Relaxed structures: NaCd2InS4

The Na and In atoms of NaCd2InS4 were arranged in different patterns on the sites that they share. All patterns used one cell of 16 atoms with 4 of these sites, and the atoms and the lattice relaxed.

NaCd2InS4 (Fmm2), relaxed in PBEsol (GPAW):
{"group": "Fmm2", "cell": {"a": 8.516, "b": 8.516, "c": 11.218}, "sites": [["Cd", "8b", 0.25, 0.25, 0.25], ["In", "4a", 0, 0, 0.5], ["Na", "4a", 0, 0, 0], ["S", "8c", 0, 0.234, 0.3714], ["S", "8d", 0.234, 0, 0.6286]]}

NaCd2InS4 (Fmm2), relaxed in r2SCAN (VASP):
{"group": "Fmm2", "cell": {"a": 8.58, "b": 8.585, "c": 11.29}, "sites": [["Cd", "8b", 0.25, 0.25, 0.25], ["In", "4a", 0, 0, 0.5002], ["Na", "4a", 0, 0, 0.9994], ["S", "8c", 0, 0.234, 0.3731], ["S", "8d", 0.2343, 0, 0.6271]]}

NaCd2InS4 (Pmm2), relaxed in PBEsol (GPAW):
{"group": "Pmm2", "cell": {"a": 4.114, "b": 8.512, "c": 5.855}, "sites": [["Cd", "2h", 0.5, 0.2431, 0.501], ["In", "1b", 0, 0.5, 0.0159], ["Na", "1a", 0, 0, 0.9979], ["S", "1c", 0.5, 0, 0.7187], ["S", "1d", 0.5, 0.5, 0.759], ["S", "2g", 0, 0.2663, 0.2532]]}

NaCd2InS4 (Pmm2), relaxed in r2SCAN (VASP):
{"group": "Pmm2", "cell": {"a": 4.145, "b": 8.576, "c": 5.897}, "sites": [["Cd", "2h", 0.5, 0.2415, 0.501], ["In", "1b", 0, 0.5, 0.0161], ["Na", "1a", 0, 0, 0.9974], ["S", "1c", 0.5, 0, 0.7228], ["S", "1d", 0.5, 0.5, 0.762], ["S", "2g", 0, 0.2663, 0.2498]]}

NaCd2InS4 (Amm2), relaxed in PBEsol (GPAW):
{"group": "Amm2", "cell": {"a": 4.095, "b": 8.504, "c": 11.73}, "sites": [["Cd", "4e", 0.5, 0.2216, 0.734], ["In", "2a", 0, 0, 0.486], ["Na", "2a", 0, 0, 0.9912], ["S", "2b", 0.5, 0, 0.3531], ["S", "2b", 0.5, 0, 0.8612], ["S", "4d", 0, 0.2354, 0.6067]]}

NaCd2InS4 (Amm2), relaxed in r2SCAN (VASP):
{"group": "Amm2", "cell": {"a": 4.127, "b": 8.563, "c": 11.821}, "sites": [["Cd", "4e", 0.5, 0.2216, 0.7341], ["In", "2a", 0, 0, 0.4866], ["Na", "2a", 0, 0, 0.9902], ["S", "2b", 0.5, 0, 0.3554], ["S", "2b", 0.5, 0, 0.8618], ["S", "4d", 0, 0.2357, 0.6053]]}
